Relaxed structures from a DFT study of Br on O's site in SiO2 (P3221)

They can include metastable forms and reference structures, such as a clean host or a free molecule. Learned potentials proposed many of the starting structures, and made any amorphous part.

A periodic cell (BrO107Si54, atomic moments summing to 0.5 μB), relaxed in r2SCAN:
162
Lattice="7.3794 -4.2605 -10.8317 0 8.521 -10.8317 7.3794 4.2605 10.8317" pbc="T T T"
O 8.671 5.37 -17.448
O 5.666 3.623 -16.841
Si 6.211 2.242 -16.215
O 7.662 2.476 -15.558
O 7.681 5.96 -15.071
Si 11.172 6.144 -14.503
Si 6.215 6.228 -14.452
Si 8.669 1.955 -14.405
O 10.642 4.763 -13.87
O 8.138 0.578 -13.753
O 5.693 4.85 -13.799
O 11.202 7.259 -13.336
O 6.287 7.364 -13.303
O 8.761 3.064 -13.23
Si 9.709 4.237 -12.66
Si 7.177 -0.044 -12.607
Si 4.772 4.234 -12.627
O 6.219 1.093 -11.981
O 3.834 5.377 -11.988
O 8.794 5.414 -12.049
O 5.731 3.627 -11.476
O 10.679 3.69 -11.49
O 3.25 7.885 -11.484
O 8.162 7.904 -11.515
O 13.017 7.886 -11.524
O 8.086 -0.675 -11.424
Si 8.694 6.523 -10.876
Si 13.581 6.526 -10.861
Si 6.205 2.228 -10.829
Si 3.759 6.502 -10.832
O 7.701 2.384 -10.251
O 5.213 6.741 -10.181
O 10.142 6.779 -10.211
O 10.221 1.844 -9.682
O 2.738 6.005 -9.684
O 7.684 5.997 -9.726
O 12.601 6.038 -9.675
O 7.728 -2.635 -9.645
O 5.196 1.811 -9.644
Si 6.19 -2.531 -9.194
Si 8.745 2.037 -9.081
Si 1.276 6.249 -9.053
Si 3.761 2.064 -8.961
Si 6.245 6.244 -9.042
Si 11.136 6.257 -9.047
O 5.724 4.875 -8.367
O 10.632 4.86 -8.434
O 13.098 8.915 -8.43
O 3.231 9.13 -8.373
O 8.217 9.111 -8.418
O 8.38 0.682 -8.277
O 8.693 3.232 -7.984
Br 5.779 -0.883 -7.866
O 1.356 7.351 -7.877
O 6.342 7.364 -7.883
O 11.16 7.319 -7.827
O 3.89 3.116 -7.745
Si 9.669 4.297 -7.271
Si 7.268 8.52 -7.252
Si 4.778 4.331 -7.174
Si 2.268 8.509 -7.23
Si 12.127 8.451 -7.211
Si 8.131 0.777 -6.66
O 13.663 5.413 -6.572
O 3.796 5.485 -6.627
O 8.761 5.45 -6.61
O 11.213 9.635 -6.616
O 6.323 9.678 -6.649
O 11.199 1.105 -6.517
O 6.649 1.436 -6.403
O 0.76 3.633 -6.071
O 10.573 3.628 -6.116
O 8.183 7.935 -6.054
O 3.183 -0.652 -6.043
O 8.182 -0.673 -5.981
O 3.176 7.93 -6.021
O 5.682 3.84 -5.927
Si 8.677 -2.076 -5.414
Si 3.752 -2.038 -5.436
Si 1.257 2.25 -5.407
Si 11.091 2.28 -5.406
Si 3.72 6.544 -5.406
Si 8.685 6.541 -5.419
Si 6.27 2.502 -5.251
O 10.171 -1.896 -4.837
O 5.2 -1.801 -4.772
O 2.71 2.495 -4.755
O 12.552 2.538 -4.775
O 10.137 6.748 -4.751
O 5.182 6.772 -4.765
O 7.626 2.851 -4.45
O 5.195 1.835 -4.251
O 2.736 5.982 -4.25
O 7.659 6.04 -4.278
O 5.262 10.205 -4.296
O 10.143 10.207 -4.272
O 10.091 1.859 -4.206
O 12.589 5.978 -4.229
Si 3.733 2.017 -3.602
Si 13.542 1.992 -3.62
Si 11.133 6.233 -3.59
Si 6.202 6.253 -3.625
Si 8.694 10.478 -3.624
Si 8.674 2.102 -3.472
O 3.257 0.611 -2.975
O 12.992 0.6 -3.016
O 8.1 0.67 -2.997
O 10.598 4.849 -2.959
O 5.694 4.859 -2.987
O 8.153 9.109 -2.966
O 8.775 11.61 -2.471
O 3.788 3.131 -2.429
O 13.623 3.084 -2.436
O 11.211 7.34 -2.415
O 6.277 7.351 -2.439
O 8.827 3.066 -2.192
Si 12.064 -0.062 -1.871
Si 2.32 -0.022 -1.821
Si 7.201 0.001 -1.829
Si 4.759 4.261 -1.81
Si 7.21 8.501 -1.803
Si 9.781 4.262 -1.697
O 11.015 1.032 -1.295
O 1.381 1.124 -1.182
O 6.255 1.122 -1.158
O 3.853 5.436 -1.183
O 6.271 9.654 -1.18
O 8.883 5.415 -1.033
O 5.693 3.633 -0.649
O 10.807 3.628 -0.619
O 8.133 7.897 -0.623
Si 11.142 2.131 -0.112
Si 1.302 2.213 0.009
Si 6.214 2.25 -0.002
Si 3.833 6.568 -0.032
Si 8.715 6.57 0.079
O 12.689 2.057 0.33
O 2.756 2.488 0.645
O 7.684 2.472 0.624
O 5.302 6.771 0.595
O 7.665 11.032 0.607
O 10.143 6.913 0.742
O 10.173 1.753 1.122
O 5.218 1.763 1.175
O 7.717 6.036 1.236
Si 3.756 1.992 1.817
Si 8.71 1.983 1.77
Si 6.231 6.267 1.818
O 5.667 4.894 2.449
O 8.116 9.129 2.418
O 10.547 4.954 2.474
O 8.758 3.104 2.931
O 3.824 3.112 2.981
O 6.243 7.386 2.982
Si 4.763 4.253 3.626
Si 9.648 4.257 3.62
Si 7.2 8.523 3.606
O 8.689 5.368 4.284
O 5.718 3.629 4.771
Si 6.251 2.237 5.382
O 7.703 2.47 6.038
O 7.625 6.018 6.582

A periodic cell (BrO47Si24, charge -1), relaxed in r2SCAN:
72
Lattice="-4.9196 -8.521 0 -9.8392 0 0 0 0 -10.8317" pbc="T T T"
Si -8.317 -6.159 -10.651
Si -6.134 -2.119 -10.736
O -11.845 -6.289 -10.468
O -9.451 -1.69 -10.21
O -4.734 -1.681 -10.073
O -6.872 -5.857 -10.01
O -2.172 -2.413 -10.02
O -4.466 -6.857 -9.719
O -7.158 -2.694 -9.615
O -9.414 -6.532 -9.509
Si -10.984 -6.528 -9.119
Si -3.491 -2.142 -9.134
Si -8.6 -2.299 -8.979
Si -5.692 -6.164 -8.851
O -3.847 -3.575 -8.509
O -11.434 -7.918 -8.424
O -9.52 -3.494 -8.388
O -11.288 -5.338 -8.063
O -3.158 -0.912 -8.14
O -6.287 -7.442 -7.995
O -8.367 -1.185 -7.838
Si -4.925 -4.253 -7.449
Si -10.422 -4.24 -7.258
Si -7.365 -8.329 -7.204
Si -7.439 -0.006 -7.24
Br -7.257 -4.508 -7.082
O -5.248 -2.749 -6.695
O -13.312 -7.417 -6.584
O -8.52 -7.39 -6.57
O -11.314 -3.096 -6.553
O -4.122 -4.939 -6.183
O -6.495 -0.548 -6.055
O -9.707 -5.032 -6.03
O -1.668 -0.556 -5.99
Si -5.849 -1.911 -5.478
Si -8.806 -6.263 -5.449
Si -3.743 -6.306 -5.45
Si -1.247 -1.988 -5.391
O -9.536 -1.979 -4.923
O -7.468 -5.872 -4.618
O -4.966 -6.794 -4.514
O -12.286 -6.095 -4.508
O -6.993 -2.61 -4.53
O -4.621 -1.513 -4.507
O -9.76 -6.938 -4.339
O -2.152 -2.36 -4.106
Si -8.434 -2.423 -3.821
Si -6.305 -6.464 -3.687
Si -11.096 -6.599 -3.54
Si -3.614 -2.168 -3.447
O -6.841 -7.842 -3.051
O -8.886 -3.799 -3.1
O -4.152 -3.609 -2.961
O -11.463 -7.995 -2.835
O -8.396 -1.289 -2.663
O -5.989 -5.425 -2.489
O -10.808 -5.458 -2.426
O -3.528 -1.183 -2.162
Si -9.798 -4.329 -1.867
Si -5.025 -4.33 -1.81
Si -7.583 -0.174 -1.836
Si -7.478 -8.486 -1.725
O -13.497 -7.557 -1.277
O -10.663 -3.103 -1.281
O -5.93 -3.243 -1.044
O -8.285 -7.408 -0.854
O -4.016 -5.018 -0.762
O -1.348 -0.548 -0.846
O -8.851 -4.886 -0.678
O -6.777 -0.819 -0.603
Si -10.828 -1.954 -0.161
Si -13.386 -6.425 -0.122

A periodic cell (BrO47Si24, charge -1), relaxed in r2SCAN:
72
Lattice="-4.9196 -8.521 0 -9.8392 0 0 0 0 -10.8317" pbc="T T T"
Si -6.108 -2.152 -10.716
Si -8.289 -6.174 -10.647
O -11.815 -6.322 -10.477
O -9.434 -1.736 -10.214
O -4.707 -1.719 -10.056
O -6.844 -5.867 -10.002
O -2.148 -2.463 -9.996
O -4.442 -6.87 -9.715
O -7.134 -2.709 -9.59
O -9.383 -6.559 -9.507
Si -10.955 -6.54 -9.125
Si -3.468 -2.183 -9.115
Si -8.577 -2.306 -8.967
Si -5.664 -6.178 -8.849
O -3.822 -3.619 -8.501
O -11.398 -7.914 -8.403
O -9.469 -3.499 -8.345
O -11.261 -5.327 -8.098
O -3.133 -0.954 -8.123
O -6.273 -7.47 -8.024
O -8.363 -1.157 -7.86
Si -4.916 -4.286 -7.451
Si -10.399 -4.261 -7.252
Si -7.33 -8.36 -7.209
Si -7.421 -0.006 -7.236
Br -7.213 -4.561 -7.067
O -5.252 -2.756 -6.736
O -13.29 -7.414 -6.581
O -8.484 -7.424 -6.577
O -11.295 -3.129 -6.533
O -4.08 -4.931 -6.186
O -6.497 -0.572 -6.051
O -9.708 -5.086 -6.034
O -1.627 -0.581 -5.995
Si -8.8 -6.312 -5.456
Si -5.834 -1.939 -5.498
Si -3.731 -6.304 -5.448
Si -1.223 -2.011 -5.382
O -9.51 -2.005 -4.92
O -7.508 -5.929 -4.558
O -4.978 -6.779 -4.542
O -12.291 -6.117 -4.481
O -6.964 -2.626 -4.523
O -4.59 -1.55 -4.545
O -9.782 -7.008 -4.383
O -2.128 -2.367 -4.092
Si -8.407 -2.448 -3.82
Si -6.295 -6.483 -3.674
Si -11.084 -6.637 -3.543
Si -3.599 -2.173 -3.455
O -8.856 -3.821 -3.093
O -6.766 -7.879 -3.028
O -4.138 -3.606 -2.947
O -11.451 -8.019 -2.818
O -8.373 -1.324 -2.653
O -5.974 -5.431 -2.49
O -10.756 -5.497 -2.44
O -3.539 -1.164 -2.189
Si -9.768 -4.36 -1.867
Si -4.998 -4.351 -1.804
Si -7.561 -0.214 -1.824
Si -7.454 -8.507 -1.721
O -13.483 -7.609 -1.257
O -10.659 -3.155 -1.277
O -5.905 -3.293 -1.003
O -8.25 -7.413 -0.861
O -3.978 -5.062 -0.781
O -1.357 -0.608 -0.831
O -8.823 -4.899 -0.665
O -6.738 -0.856 -0.6
Si -10.816 -2.008 -0.154
Si -13.358 -6.46 -0.123

A periodic cell (BrO107Si54, charge -1), relaxed in r2SCAN:
162
Lattice="7.3794 -4.2605 -10.8317 0 8.521 -10.8317 7.3794 4.2605 10.8317" pbc="T T T"
O 5.972 5.225 -18.884
O 8.805 5.344 -17.389
O 5.635 3.665 -16.822
Si 6.194 2.275 -16.249
O 7.668 2.494 -15.629
O 4.88 6.729 -15.382
O 7.443 5.956 -15.249
Si 8.646 1.989 -14.45
Si 6.07 6.191 -14.445
Si 11.014 6.337 -14.421
O 8.096 0.618 -13.807
O 5.677 4.779 -13.763
O 10.536 4.919 -13.828
O 8.711 3.109 -13.287
O 6.305 7.277 -13.273
O 11.162 7.422 -13.227
Si 9.663 4.245 -12.657
Si 7.202 -0.018 -12.615
Si 4.708 4.19 -12.615
O 3.788 5.369 -12.013
O 6.283 1.105 -11.922
O 8.745 5.355 -11.94
O 10.689 3.606 -11.597
O 8.2 -0.669 -11.529
O 13.126 7.849 -11.485
O 3.281 7.882 -11.522
O 8.156 7.865 -11.474
O 5.589 3.576 -11.413
Si 3.781 6.5 -10.86
Si 6.14 2.21 -10.754
Si 8.695 6.5 -10.805
O 5.254 6.726 -10.237
O 10.158 6.758 -10.184
O 7.59 2.525 -10.128
O 7.78 -2.663 -9.802
O 10.143 1.774 -9.818
O 2.803 6.018 -9.666
O 12.634 5.975 -9.67
O 5.098 1.664 -9.637
O 7.703 6.012 -9.625
Si 8.722 2.006 -9.089
Si 3.651 1.973 -8.967
Si 1.332 6.224 -9.041
Si 6.22 6.242 -9.033
Si 11.212 6.361 -9.022
Si 6.581 -1.99 -8.872
O 8.314 0.562 -8.542
O 5.659 4.871 -8.402
O 3.262 9.124 -8.414
O 8.175 9.111 -8.399
O 10.695 5.071 -8.219
O 11.413 7.625 -8.06
O 8.9 3.17 -7.987
O 1.38 7.362 -7.898
O 6.266 7.377 -7.88
O 3.856 3.05 -7.783
Si 7.259 -0.064 -7.44
Si 2.334 8.49 -7.25
Si 4.783 4.232 -7.2
Si 9.712 4.299 -7.205
Si 7.221 8.51 -7.235
Si 12.253 8.698 -7.196
Br 5.023 -0.282 -7.066
O 7.007 1.481 -6.678
O 11.16 1.147 -6.589
O 3.803 5.35 -6.57
O 8.677 5.356 -6.551
O 13.646 5.45 -6.619
O 6.288 9.646 -6.571
O 11.133 9.672 -6.569
O 8.091 -0.707 -6.185
O 3.274 7.858 -6.099
O 8.156 7.874 -6.079
O 10.6 3.647 -6.021
O 0.704 3.665 -6.011
O 5.769 3.712 -6.04
Si 8.561 -2.031 -5.453
Si 6.414 2.332 -5.469
Si 11.1 2.245 -5.404
Si 1.207 2.26 -5.386
Si 3.748 6.48 -5.421
Si 8.664 6.499 -5.407
O 2.731 2.377 -4.87
O 12.568 2.471 -4.768
O 5.21 6.708 -4.781
O 10.145 6.68 -4.796
O 9.925 -1.678 -4.659
O 5.257 1.674 -4.499
O 7.646 2.724 -4.486
O 2.733 6.012 -4.25
O 9.925 10.032 -4.301
O 5.035 10.328 -4.339
O 10.098 1.739 -4.244
O 12.604 5.985 -4.242
O 7.688 6.057 -4.204
Si 3.829 1.886 -3.776
Si 13.545 2.014 -3.564
Si 6.2 6.198 -3.613
Si 11.133 6.196 -3.611
Si 8.549 10.441 -3.598
Si 8.692 2.009 -3.498
O 3.327 0.501 -3.094
O 8.124 0.592 -2.964
O 5.737 4.776 -3.03
O 10.635 4.81 -2.955
O 7.979 9.069 -2.982
O 13.022 0.631 -2.932
O 3.901 3.001 -2.591
O 8.788 11.558 -2.455
O 13.584 3.138 -2.408
O 6.183 7.267 -2.398
O 11.153 7.311 -2.44
O 8.912 2.985 -2.233
Si 2.378 -0.056 -1.904
Si 4.784 4.152 -1.888
Si 7.204 -0.072 -1.816
Si 7.114 8.431 -1.79
Si 12.139 0.011 -1.729
Si 9.806 4.213 -1.697
O 1.478 1.145 -1.324
O 3.866 5.321 -1.254
O 6.207 1.033 -1.188
O 6.202 9.591 -1.157
O 8.841 5.356 -1.089
O 11.318 1.163 -0.96
O 5.699 3.55 -0.698
O 8.104 7.848 -0.66
O 10.809 3.697 -0.542
Si 1.374 2.196 -0.097
Si 3.804 6.478 -0.121
Si 6.227 2.175 -0.045
Si 8.684 6.512 0.027
Si 6.239 10.724 -0.011
Si 11.309 2.33 0.182
O 2.85 2.443 0.527
O 7.732 2.353 0.499
O 5.245 6.744 0.557
O 7.719 10.919 0.593
O 10.11 6.869 0.687
O 12.752 2.578 0.835
O 5.279 1.747 1.194
O 7.669 6.005 1.177
O 10.201 1.899 1.298
Si 3.783 1.981 1.762
Si 8.662 1.986 1.77
Si 6.2 6.277 1.776
O 5.63 4.916 2.412
O 10.199 4.971 2.449
O 8.194 9.116 2.472
O 3.792 3.121 2.91
O 8.439 3.137 2.884
O 6.256 7.415 2.927
Si 4.705 4.275 3.566
Si 9.331 4.251 3.63
Si 7.197 8.538 3.609
O 8.425 5.412 4.282
O 5.655 3.644 4.708
O 10.039 3.495 4.895
Si 10.895 2.214 5.447
Si 6.125 2.267 5.395
O 7.515 2.523 6.152
O 7.654 6.08 6.685

A periodic cell (BrO107Si54, charge -1), relaxed in r2SCAN:
162
Lattice="7.3794 -4.2605 -10.8317 0 8.521 -10.8317 7.3794 4.2605 10.8317" pbc="T T T"
O 8.562 5.372 -17.576
O 5.545 3.579 -16.696
Si 6.18 2.198 -16.177
O 7.62 2.447 -15.497
O 7.618 5.971 -15.167
Si 11.031 6.131 -14.631
Si 6.188 6.23 -14.465
Si 8.637 1.926 -14.356
O 10.53 4.768 -13.928
O 5.691 4.841 -13.82
O 8.126 0.545 -13.69
O 10.902 7.334 -13.58
O 6.316 7.334 -13.296
O 8.728 3.041 -13.188
Si 9.69 4.225 -12.659
Si 7.152 -0.103 -12.56
Si 4.79 4.211 -12.639
O 13.014 7.633 -12.085
O 3.868 5.354 -11.977
O 8.792 5.391 -12.001
O 6.215 1.048 -11.92
O 5.769 3.606 -11.505
O 10.704 3.662 -11.536
O 3.283 7.851 -11.455
O 8.158 7.888 -11.49
O 8.024 -0.767 -11.377
Si 6.23 2.226 -10.812
Si 3.836 6.478 -10.813
Si 8.729 6.524 -10.846
Si 13.676 6.799 -10.795
O 7.722 2.407 -10.235
O 5.32 6.743 -10.229
O 10.183 6.8 -10.221
O 7.776 -2.924 -9.748
O 7.752 6.011 -9.657
O 5.232 1.87 -9.595
O 10.229 1.882 -9.647
O 2.928 5.96 -9.582
O 12.648 6.127 -9.65
Si 1.399 6.17 -9.083
Si 8.751 2.061 -9.045
Si 6.29 6.266 -9.027
Si 11.187 6.306 -9.042
Si 3.787 2.106 -8.923
O 5.737 4.907 -8.354
O 10.627 4.921 -8.419
O 8.213 9.122 -8.39
O 8.364 0.685 -8.302
O 3.271 9.141 -8.325
O 13.258 8.939 -8.18
Br 5.778 -0.916 -8.078
O 8.697 3.246 -7.952
O 1.379 7.328 -7.947
O 6.343 7.388 -7.863
O 11.152 7.379 -7.824
O 3.912 3.156 -7.702
Si 9.648 4.353 -7.273
Si 2.222 8.511 -7.265
Si 7.325 0.234 -7.158
Si 7.269 8.542 -7.222
Si 4.803 4.377 -7.147
Si 12.148 8.459 -7.147
O 11.206 1.181 -6.579
O 13.711 5.437 -6.587
O 3.822 5.522 -6.584
O 8.711 5.481 -6.6
O 6.32 9.702 -6.632
O 11.216 9.665 -6.608
O 6.625 1.519 -6.507
O 10.533 3.69 -6.1
O 3.148 -0.64 -6.035
O 8.106 -0.615 -6.041
O 0.762 3.625 -6.027
O 3.059 7.937 -5.993
O 8.188 7.964 -6.022
O 5.734 3.889 -5.913
Si 8.577 -2.074 -5.544
Si 11.107 2.338 -5.452
Si 3.703 -2.031 -5.426
Si 1.238 2.22 -5.392
Si 3.67 6.58 -5.369
Si 8.654 6.553 -5.387
Si 6.311 2.521 -5.289
O 10.098 -1.976 -5.044
O 12.567 2.684 -4.854
O 5.134 -1.761 -4.732
O 2.697 2.409 -4.733
O 10.107 6.679 -4.703
O 5.116 6.86 -4.71
O 7.679 2.794 -4.491
O 5.231 1.845 -4.301
O 10.112 1.829 -4.28
O 7.596 6.096 -4.259
O 5.162 10.211 -4.331
O 10.065 10.179 -4.307
O 12.573 5.857 -4.217
O 2.7 5.969 -4.222
Si 13.479 2.033 -3.683
Si 3.779 1.976 -3.615
Si 11.133 6.169 -3.563
Si 6.151 6.335 -3.578
Si 8.642 10.48 -3.604
Si 8.721 2.055 -3.498
O 12.752 0.672 -3.249
O 3.404 0.545 -2.972
O 8.135 0.628 -3.003
O 5.659 4.914 -2.976
O 10.635 4.795 -2.894
O 8.08 9.143 -2.922
O 3.823 3.107 -2.457
O 8.834 11.626 -2.488
O 13.593 3.051 -2.434
O 11.238 7.307 -2.42
O 6.223 7.409 -2.383
O 8.896 2.995 -2.196
Si 11.924 -0.122 -2.104
Si 2.411 -0.046 -1.836
Si 7.23 -0.023 -1.831
Si 4.757 4.254 -1.81
Si 7.175 8.546 -1.7
Si 9.886 4.133 -1.627
O 10.941 0.907 -1.325
O 1.505 1.162 -1.289
O 6.27 1.102 -1.18
O 3.827 5.381 -1.131
O 9.007 5.249 -0.882
O 6.315 9.627 -0.944
O 5.72 3.617 -0.676
O 8.213 7.773 -0.716
O 10.957 3.448 -0.622
Si 11.215 1.927 -0.097
Si 1.291 2.115 0.004
Si 6.22 2.229 -0.02
Si 3.838 6.559 -0.022
Si 8.771 6.515 0.09
O 12.71 1.64 0.39
O 7.911 10.821 0.469
O 7.688 2.435 0.612
O 5.312 6.755 0.593
O 2.721 2.472 0.67
O 10.177 6.935 0.769
Si 13.723 0.487 1.074
O 10.171 1.674 1.116
O 5.205 1.763 1.149
O 7.744 6.039 1.247
Si 3.751 1.998 1.816
Si 8.727 1.964 1.757
Si 6.258 6.284 1.816
O 5.701 4.909 2.451
O 10.569 4.997 2.506
O 8.239 9.085 2.469
O 8.788 3.124 2.879
O 3.826 3.153 2.944
O 6.276 7.413 2.971
Si 4.753 4.29 3.605
Si 9.643 4.273 3.611
Si 7.249 8.529 3.615
O 8.656 5.365 4.271
O 5.672 3.65 4.769
Si 6.195 2.26 5.398
O 7.624 2.508 6.093
O 7.576 5.998 6.573

A periodic cell (BrO47Si24, atomic moments summing to 0.6 μB), relaxed in r2SCAN:
72
Lattice="-4.9196 -8.521 0 -9.8392 0 0 0 0 -10.8317" pbc="T T T"
Si -6.122 -2.022 -10.761
O -6.995 -6.661 -10.638
O -11.977 -6.021 -10.211
O -9.594 -1.546 -10.183
O -4.664 -1.871 -10.104
O -9.51 -6.811 -9.739
O -2.154 -2.46 -9.694
O -4.577 -6.798 -9.634
O -7.192 -2.361 -9.603
Si -6.139 -6.833 -9.288
Si -10.952 -6.516 -9.061
Si -3.591 -2.314 -8.982
Si -8.644 -2.049 -8.979
O -11.478 -7.868 -8.367
O -6.512 -8.073 -8.348
Br -6.996 -5.044 -8.35
O -3.949 -3.727 -8.304
O -9.242 -3.382 -8.308
O -10.868 -5.381 -7.922
O -3.556 -1.177 -7.83
O -8.549 -0.933 -7.822
Si -12.428 -8.408 -7.174
Si -10.054 -4.21 -7.188
Si -2.607 -0.06 -7.172
Si -4.812 -4.3 -7.033
O -8.437 -7.379 -6.597
O -5.818 -3.082 -6.567
O -13.269 -7.211 -6.5
O -11.051 -3.178 -6.469
O -9.085 -4.868 -6.063
O -6.588 -0.602 -6.056
O -1.726 -0.661 -5.961
O -3.843 -4.653 -5.749
Si -8.499 -6.243 -5.441
Si -6.02 -1.974 -5.427
Si -13.334 -6.16 -5.268
Si -1.192 -2.045 -5.323
O -7.012 -5.993 -4.856
O -9.541 -1.81 -4.752
O -4.577 -1.716 -4.757
O -11.87 -6.036 -4.633
O -7.045 -2.508 -4.29
O -9.421 -6.765 -4.22
O -4.578 -6.709 -4.19
O -2.148 -2.551 -4.126
Si -6.084 -6.52 -3.633
Si -8.488 -2.28 -3.617
Si -3.652 -2.331 -3.589
Si -10.854 -6.56 -3.51
O -6.675 -7.911 -3.047
O -4.253 -3.681 -2.951
O -11.408 -7.946 -2.913
O -8.973 -3.665 -2.948
O -8.408 -1.154 -2.46
O -6.104 -5.431 -2.435
O -3.618 -1.237 -2.418
O -10.795 -5.453 -2.335
Si -2.704 -0.033 -1.9
Si -9.867 -4.273 -1.75
Si -5.167 -4.297 -1.771
Si -7.477 -0.023 -1.788
O -8.719 -7.472 -1.383
O -13.358 -7.406 -1.161
O -6.096 -3.18 -1.064
O -10.796 -3.134 -1.099
O -1.751 -0.634 -0.739
O -8.891 -4.92 -0.623
O -4.198 -4.93 -0.638
O -6.562 -0.631 -0.609
Si -8.561 -6.431 -0.161
Si -13.437 -6.281 -0.005
Si -1.166 -1.948 -0.025

A periodic cell (BrO47Si24, charge +1), relaxed in HSE06:
72
Lattice="-4.9196 -8.521 0 -9.8392 0 0 0 0 -10.8317" pbc="T T T"
Si -6.093 -2.054 -10.813
O -7.037 -6.329 -10.433
O -11.96 -6.039 -10.236
O -4.625 -1.837 -10.182
O -9.504 -1.669 -10.144
O -4.549 -6.793 -9.66
O -9.502 -6.738 -9.659
O -2.114 -2.482 -9.724
O -7.086 -2.513 -9.625
Si -6.078 -6.837 -9.278
Si -3.554 -2.261 -9.072
Si -10.978 -6.506 -9.043
Si -8.529 -2.203 -8.978
O -6.537 -8.066 -8.395
O -11.489 -7.874 -8.373
O -3.965 -3.671 -8.36
O -9.107 -3.562 -8.335
O -10.952 -5.365 -7.911
O -3.542 -1.173 -7.882
Br -6.61 -5.156 -7.828
O -8.407 -1.11 -7.799
Si -12.428 -8.444 -7.194
Si -10.041 -4.245 -7.21
Si -2.611 -0.06 -7.199
Si -4.823 -3.997 -7.067
O -8.441 -7.392 -6.617
O -13.403 -7.297 -6.612
O -10.995 -3.142 -6.542
O -5.718 -2.811 -6.528
O -9.115 -4.92 -6.071
O -4.101 -4.838 -5.951
O -1.71 -0.65 -6.013
O -6.59 -0.441 -5.966
Si -8.575 -6.296 -5.424
Si -3.626 -6.278 -5.365
Si -1.191 -2.034 -5.371
Si -6.017 -1.785 -5.305
O -7.129 -6.032 -4.767
O -9.57 -1.789 -4.752
O -12.027 -6.049 -4.709
O -4.611 -1.557 -4.572
O -9.57 -6.812 -4.276
O -4.682 -6.796 -4.272
O -7.077 -2.453 -4.302
O -2.205 -2.554 -4.233
Si -6.134 -6.56 -3.611
Si -10.993 -6.543 -3.576
Si -8.528 -2.271 -3.621
Si -3.623 -2.293 -3.525
O -6.677 -7.944 -2.989
O -8.994 -3.681 -3.002
O -4.232 -3.689 -3.008
O -11.496 -7.926 -2.931
O -6.044 -5.468 -2.429
O -10.896 -5.399 -2.441
O -8.46 -1.172 -2.446
O -3.452 -1.326 -2.261
Si -9.929 -4.266 -1.827
Si -5.115 -4.312 -1.808
Si -2.615 -0.052 -1.779
Si -7.518 -0.045 -1.792
O -8.616 -7.509 -1.224
O -13.384 -7.422 -1.167
O -10.796 -3.079 -1.167
O -6.044 -3.189 -1.125
O -8.994 -4.934 -0.686
O -4.146 -4.918 -0.659
O -6.597 -0.671 -0.627
O -1.607 -0.547 -0.609
Si -8.586 -6.366 -0.099
Si -13.409 -6.281 -0.042
Si -10.92 -1.958 -0.017

A periodic cell (BrO47Si24, net moment 1 μB), relaxed in HSE06:
72
Lattice="-4.9196 -8.521 0 -9.8392 0 0 0 0 -10.8317" pbc="T T T"
O -7.027 -6.275 -10.484
O -4.616 -1.966 -10.265
O -11.979 -6.009 -10.219
O -9.464 -1.685 -10.194
O -2.089 -2.435 -9.765
O -4.594 -6.777 -9.695
O -9.516 -6.748 -9.727
O -7.089 -2.581 -9.69
Si -6.118 -6.671 -9.217
Si -10.972 -6.523 -9.067
Si -3.544 -2.279 -9.119
Si -8.512 -2.256 -9.024
O -6.558 -8.028 -8.48
O -11.49 -7.911 -8.44
O -9.15 -3.591 -8.4
O -3.856 -3.635 -8.294
O -3.6 -1.081 -8.031
O -10.91 -5.433 -7.885
Br -6.488 -5.093 -7.798
O -8.357 -1.186 -7.83
Si -2.625 -0.026 -7.308
Si -12.404 -8.49 -7.244
Si -10.003 -4.283 -7.225
O -13.398 -7.368 -6.666
Si -4.119 -3.506 -6.686
O -8.47 -7.416 -6.635
O -10.958 -3.193 -6.531
O -5.591 -2.83 -6.456
O -9.069 -4.912 -6.073
O -1.731 -0.683 -6.141
O -4.11 -4.933 -5.957
O -6.559 -0.45 -6.011
Si -8.534 -6.304 -5.461
Si -13.454 -6.347 -5.421
Si -1.224 -2.026 -5.422
Si -6.001 -1.784 -5.311
O -12.001 -6.149 -4.768
O -7.084 -6.077 -4.81
O -9.614 -1.745 -4.779
O -7.12 -2.437 -4.357
O -4.679 -1.459 -4.448
O -4.64 -6.905 -4.306
O -9.522 -6.787 -4.282
O -2.218 -2.489 -4.241
Si -6.089 -6.615 -3.67
Si -8.555 -2.235 -3.667
Si -10.964 -6.556 -3.613
Si -3.633 -2.253 -3.511
O -6.673 -7.982 -3.044
O -4.213 -3.678 -3.038
O -9.014 -3.644 -3.039
O -11.438 -7.923 -2.911
O -5.983 -5.517 -2.495
O -10.913 -5.37 -2.512
O -8.457 -1.135 -2.492
O -3.419 -1.345 -2.21
Si -5.096 -4.342 -1.859
Si -9.947 -4.25 -1.873
Si -7.491 -0.047 -1.803
Si -2.584 -0.044 -1.795
O -8.582 -7.491 -1.262
O -13.336 -7.426 -1.155
O -6.076 -3.244 -1.204
O -10.804 -3.061 -1.205
O -9.022 -4.93 -0.738
O -4.125 -4.924 -0.707
O -6.583 -0.728 -0.66
O -1.542 -0.515 -0.653
Si -8.562 -6.344 -0.132
Si -10.893 -1.931 -0.054
Si -13.428 -6.281 -0.029
Si -6.096 -2.129 -0.037
